Relaxed structures: Si2GeSn

One point defect at a time was put into Si2GeSn: Si vacancy (next to 1 Ge and 3 Sn); Sn vacancy. The perfect cell has 36 atoms. Its lattice was held, and the atoms relaxed.

A neutral Si vacancy (next to 1 Ge and 3 Sn) in Si2GeSn (P3m1), 36-atom cell, spin-polarized, relaxed in r2SCAN (VASP):
{"group": "R3m", "cell": {"a": 12.215, "c": 20.236}, "sites": [["Ge", "3a", 0, 0, 0.3018], ["Ge", "3a", 0, 0, 0.6312], ["Ge", "3a", 0, 0, 0.9709], ["Ge", "18c", 0.0003, 0.3346, 0.6318], ["Si", "3a", 0, 0, 0.4203], ["Si", "3a", 0, 0, 0.7506], ["Si", "9b", 0.1095, 0.2189, 0.9281], ["Si", "9b", 0.1099, 0.2198, 0.2611], ["Si", "9b", 0.1103, 0.5551, 0.2617], ["Si", "18c", 0.0023, 0.3271, 0.0852], ["Sn", "9b", 0.0939, 0.1877, 0.1307], ["Sn", "9b", 0.1103, 0.5552, 0.1331], ["Sn", "9b", 0.1108, 0.5554, 0.4646]]}

A neutral Si vacancy (next to 1 Ge and 3 Sn) in Si2GeSn (P3m1), 36-atom cell, spin-polarized, relaxed in PBE (Quantum ESPRESSO):
{"group": "R3m", "cell": {"a": 12.336, "c": 20.383}, "sites": [["Ge", "3a", 0, 0, 0.3064], ["Ge", "3a", 0, 0, 0.6346], ["Ge", "3a", 0, 0, 0.9646], ["Ge", "18c", 0.0002, 0.3345, 0.965], ["Si", "3a", 0, 0, 0.0842], ["Si", "3a", 0, 0, 0.7535], ["Si", "9b", 0.1094, 0.2188, 0.2619], ["Si", "9b", 0.1099, 0.2198, 0.5941], ["Si", "9b", 0.1103, 0.5552, 0.5952], ["Si", "18c", 0.0023, 0.3274, 0.4187], ["Sn", "9b", 0.094, 0.1881, 0.4633], ["Sn", "9b", 0.1105, 0.5553, 0.4664], ["Sn", "9b", 0.1108, 0.5554, 0.7979]]}

A neutral Sn vacancy in Si2GeSn (P3m1), 36-atom cell, relaxed in r2SCAN (VASP):
35
Lattice="0 7.0526 6.7453 -6.1077 3.5263 -6.7453 -6.1077 -3.5263 6.7453" pbc="T T T"
Si -4.004 2.36 -3.752
Si -6.11 5.874 -3.846
Si -8.097 2.293 -3.726
Si -6.119 1.133 -0.555
Si -8.123 4.532 -0.56
Si -4.045 4.682 -0.558
Si -5.956 8.287 -0.56
Si -1.85 1.245 -0.457
Sn -8.393 2.064 0.334
Sn -4.057 2.333 0.437
Sn -6.08 5.856 0.407
Si -8.121 2.28 2.992
Si -6.057 5.843 3.013
Si -10.111 5.859 3.02
Si -5.992 -1.247 3.062
Si -4.056 2.306 3.052
Si -1.993 5.879 3.052
Ge -6.083 1.094 3.827
Ge -2.002 1.125 3.754
Ge -10.179 1.171 3.769
Ge -8.087 4.648 3.757
Ge -4.021 4.669 3.778
Ge -6.037 8.198 3.757
Si -3.983 4.646 6.196
Si -8.117 4.727 6.19
Si -6.079 0.972 6.289
Sn -4.026 2.266 7.134
Sn -1.945 5.873 7.134
Sn -10.062 6.228 7.08
Si -6.114 -1.177 7.241
Sn -8.125 2.342 7.182
Sn -6.019 5.822 7.157
Ge -6.052 1.163 10.499
Ge -3.965 4.636 10.645
Ge -8.065 4.714 10.572

A neutral Sn vacancy in Si2GeSn (P3m1), 36-atom cell, relaxed in PBE (Quantum ESPRESSO):
35
Lattice="0 7.1222 6.7943 -6.168 3.5611 -6.7943 -6.168 -3.5611 6.7943" pbc="T T T"
Si -6.169 5.931 -3.887
Si -4.045 2.38 -3.787
Si -8.182 2.314 -3.746
Si -6.181 1.148 -0.554
Si -8.196 4.587 -0.564
Si -4.084 4.727 -0.566
Si -6.018 8.359 -0.564
Si -1.865 1.259 -0.455
Sn -8.479 2.098 0.324
Sn -4.095 2.357 0.438
Sn -6.134 5.911 0.412
Si -8.2 2.306 3.009
Si -10.211 5.921 3.048
Si -6.117 5.901 3.038
Si -6.05 -1.26 3.09
Si -4.096 2.328 3.076
Si -2.013 5.937 3.076
Ge -2.019 1.137 3.776
Ge -10.278 1.181 3.784
Ge -8.167 4.696 3.785
Ge -4.062 4.715 3.806
Ge -6.098 8.279 3.784
Ge -6.145 1.104 3.854
Si -4.027 4.694 6.247
Si -8.201 4.772 6.24
Si -6.139 0.978 6.339
Sn -10.172 6.289 7.117
Sn -4.065 2.289 7.185
Sn -8.205 2.361 7.232
Sn -6.083 5.881 7.209
Sn -1.963 5.929 7.185
Si -6.166 -1.193 7.282
Ge -6.11 1.173 10.57
Ge -8.145 4.762 10.648
Ge -4.007 4.682 10.767
